Relaxed structures: WP2

A uniaxial stress strained WP2 along [100]. Positive strain is tensile. The atoms and the rest of the lattice relaxed, so that the only stress is the imposed one.

WP2 (Cmc21), -2.4% uniaxial strain along [100], relaxed in LDA (GPAW):
{"group": "Cmc2_1", "cell": {"a": 3.058, "b": 11.126, "c": 4.97}, "sites": [["P", "4a", 0, 0.07, 0.8838], ["P", "4a", 0, 0.2031, 0.1991], ["W", "4a", 0, 0.4061, 0.0001]]}

WP2 (Cmc21), -1.2% uniaxial strain along [100], relaxed in LDA (GPAW):
{"group": "Cmc2_1", "cell": {"a": 3.096, "b": 11.102, "c": 4.952}, "sites": [["P", "4a", 0, 0.07, 0.8831], ["P", "4a", 0, 0.203, 0.2], ["W", "4a", 0, 0.4064, 0]]}

WP2 (Cmc21), +1.2% uniaxial strain along [100], relaxed in LDA (GPAW):
{"group": "Cmc2_1", "cell": {"a": 3.171, "b": 11.056, "c": 4.917}, "sites": [["P", "4a", 0, 0.0698, 0.8817], ["P", "4a", 0, 0.2029, 0.2015], ["W", "4a", 0, 0.4071, 0.9998]]}

WP2 (Cmc21), +2.4% uniaxial strain along [100], relaxed in LDA (GPAW):
{"group": "Cmc2_1", "cell": {"a": 3.209, "b": 11.035, "c": 4.9}, "sites": [["P", "4a", 0, 0.0698, 0.881], ["P", "4a", 0, 0.2028, 0.2023], ["W", "4a", 0, 0.4074, 0.9998]]}

WP2 (Cmc21), +2.4% uniaxial strain along [100], other dimensions held, relaxed in LDA (GPAW):
{"group": "Cmc2_1", "cell": {"a": 3.209, "b": 11.079, "c": 4.934}, "sites": [["P", "4a", 0, 0.0694, 0.881], ["P", "4a", 0, 0.2023, 0.2018], ["W", "4a", 0, 0.4072, 0.0001]]}
